Computed properties of HfTi3Ge2 (Fmm2)

This crystal was derived from Hf2Ge (I4/mcm) by replacing 75% of the Hf by Ti in an ordered pattern.

Method
We optimised the atoms and lattice with plane-wave r2SCAN, keeping the symmetry. For comparison we relaxed it with the hybrid HSE06 and PBEsol.

Computing times, on virtual CPUs of a shared AMD EPYC server
Method | k-points | One run
r2SCAN | 8×8×8 | 75 s on 1 CPU
PBEsol | 8×8×8 | 60 s on 1 CPU
HSE06 | 7×7×7 | 73 s on 4 CPUs
One run is the wall time to compute the 6-atom cell from scratch, at fixed geometry with those k-points, plus any analysis of its bands, orbitals and charges, which differs between methods.

HSE06 tends to make a metal's bands too wide and its moments too large, so a GGA is often nearer to measurement. The density of states is a broadened average over interpolated bands, and can be 20% or more from the value at the Fermi level itself.

Structure
The crystal is orthorhombic (Fmm2). Its primitive cell in JSON:
{"lattice_angstrom": [[-3.1824, 3.1824, 2.5636], [3.1824, -3.1824, 2.5636], [3.1177, 3.1177, -2.5636]], "species": ["Ge", "Ge", "Ti", "Ti", "Ti", "Hf"], "fractional": [[0.7465, 0.7465, 0.993], [0.2465, 0.2465, 0.993], [0.1595, 0.6595, 0.819], [0.6501, 0.8481, 0.4981], [0.3481, 0.1501, 0.4981], [0.8494, 0.3494, 0.1988]]}

Properties
Property | r2SCAN | HSE06 | PBEsol
Formation energy (eV/atom) | −0.624 | −0.631 | −0.633
Volume per atom (Å³) | 16.96 | 16.86 | 16.58
Bulk modulus (GPa) | n/a | 143 | 139
Density of states within 0.4 eV of E_F (states/eV per atom) | 0.54 | 0.38 | 0.63
Shear modulus (GPa) | n/a | n/a | 97
Debye temperature from elasticity (K) | n/a | n/a | 456

It has no band gap in r2SCAN, and the states at the Fermi level are mainly Ti d. It has none in HSE06 either.

Stability
At 0 K, r2SCAN finds no imaginary vibration at the zone centre. Its r2SCAN energy of mixing from Hf2Ge and Ti2Ge in the I4/mcm structure is +22 meV/atom.